Magnetic moments of W2MoCo20C6 (Fm-3m)

The starting structure is that of Mo3Mn20C6 (Fm-3m), with Mn replaced by Co, and the Mo on one of its sites replaced by W.

Method
VASP relaxed the atoms and the lattice in PBE, with PBE PAW potentials (C, Co, Mo_pv, W_sv), a 520 eV cutoff, Gaussian smearing of 0.1 eV and 5×5×5 k-points along the computed cell's own vectors. The spins are collinear and spin–orbit coupling is left out, so no moment has an orbital part. An atom's moment is the part within a sphere round it, so the atoms' moments needn't add up to the cell's. In a test, such moments on V to Ni lay typically 0.2 to 0.4 μB from measured ordered moments. In a test, a search of spin orders like the one below ended with antiparallel spins for three in four known antiferromagnets, and with parallel ones for seven in eight ferromagnets.

Computing times, on virtual CPUs of a shared Intel Xeon server
Method | k-points | Work | Runs | Total CPU time
PBE (VASP) | 5×5×5 | 1 cell of 29 atoms, relaxed | 4 | 6.3 h
A total includes any relaxation, mostly from another method's geometry, and further runs for band edges, spin states, other properties or references, whose cells and meshes can differ.

The PBE formation energy is against the pure elements, each relaxed by the same method, and has no fitted corrections. In a test on known compounds, such values lay typically 0.05 eV per atom from measured enthalpies, and over 0.18 in one case of ten.

Structure
The crystal is cubic (Fm-3m). Its 29-atom cell in POSCAR format:
W2MoCo20C6
1.0
0 5.1883 5.1883
5.1883 0 5.1883
5.1883 5.1883 0
C Co Mo W
6 20 1 2
Direct
0.7261 0.7261 0.2739
0.2739 0.7261 0.2739
0.7261 0.2739 0.2739
0.2739 0.2739 0.7261
0.7261 0.2739 0.7261
0.2739 0.7261 0.7261
0.6162 0.6162 0.1513
0.6162 0.1513 0.6162
0.1513 0.6162 0.6162
0.6162 0.6162 0.6162
0.3838 0.3838 0.8487
0.3838 0.8487 0.3838
0.8487 0.3838 0.3838
0.3838 0.3838 0.3838
0 0 0.3392
0.6608 0 0.3392
0 0.6608 0.3392
0.6608 0.3392 0
0 0.3392 0
0 0.3392 0.6608
0.3392 0.6608 0
0.3392 0 0.6608
0.3392 0 0
0 0 0.6608
0 0.6608 0
0.6608 0 0
0 0 0
0.75 0.75 0.75
0.25 0.25 0.25

Spin moments in μB, in the same order of atoms:
PBE: −0.01 −0.01 −0.01 −0.01 −0.01 −0.01 0.05 0.05 0.05 0.05 0.05 0.05 0.05 0.05 0.87 0.87 0.87 0.87 0.87 0.87 0.87 0.87 0.87 0.87 0.87 0.87 −0.41 −0.06 −0.06

Results
Net spin moment of the 29-atom cell: PBE gives 10.07 μB
Formation energy: PBE gives 0.070 eV/atom
Volume: PBE gives 9.63 Å³ per atom

In PBE the state given has antiparallel spins that don't cancel, and no gap or one of under 0.1 eV. Its spins started with sizes of 2.5 μB on Co. The crystal was first relaxed from a start with parallel spins, and two other patterns of signs were then tried at that geometry. The first state is the one given. The nearest other had antiparallel spins that cancel, and lay 25 meV per atom of Co above it. An order that wasn't tried may lie lower. The relaxation kept the symmetry of the atoms and their starting spins. Any distortions of under 0.02 Å were then averaged out.

As the formation energy is positive, the crystal is unstable against its elements in this method.